Computed properties of Sn3Ag4In5 (P3m1)

Sn3Ag4In5 was built from Au3Ag4In5 (P3m1; itself made from Ag by substitution) by replacing Au by Sn.

The geometry is from PBE (GPAW, 550 eV cutoff) under symmetry constraints. Values from the machine-learned potential MACE-MPA-0 and LDA (VASP) follow a separate relaxation.

Computing times, on virtual CPUs of a shared server
Method | k-points | One run
PBE (GPAW) | 12×12×1 | 3.6 min on 8 CPUs
LDA (VASP) | 12×12×1 | not given
MACE-MPA-0 | n/a | under 1 s on 1 CPU
One run is the wall time to compute the 12-atom cell from scratch, at fixed geometry with those k-points, plus any analysis of its bands, orbitals and charges, which differs between methods.

The density of states is a broadened average over interpolated bands, and can be 20% or more from the value at the Fermi level itself.

Property | Method and value
Formation energy (eV/atom) | PBE gives 0.050, MACE-MPA-0 gives 0.038, LDA gives 0.050
Volume per atom (Å³) | PBE gives 23.89, MACE-MPA-0 gives 23.96, LDA gives 21.72
Density of states within 0.4 eV of E_F (states/eV per atom) | PBE gives 0.41, LDA gives 0.39

It has no band gap in PBE.

At 0 K, MACE-MPA-0 finds a vibration that is very soft or unstable. In PBE it is unstable against its elements.

data_Sn3Ag4In5
_symmetry_space_group_name_H-M 'P3m1'
_symmetry_Int_Tables_number 156
_cell_length_a 3.324
_cell_length_b 3.324
_cell_length_c 29.953
_cell_angle_alpha 90
_cell_angle_beta 90
_cell_angle_gamma 120
loop_
_atom_site_label
_atom_site_fract_x
_atom_site_fract_y
_atom_site_fract_z
Ag1 0 0 0.008
Ag2 0 0 0.1635
Ag3 0 0 0.3146
Ag4 0.6667 0.3333 0.9371
In1 0.6667 0.3333 0.2389
In2 0 0 0.484
In3 0.3333 0.6667 0.3922
In4 0.6667 0.3333 0.5782
In5 0 0 0.6722
Sn1 0.3333 0.6667 0.0852
Sn2 0 0 0.8606
Sn3 0.3333 0.6667 0.7656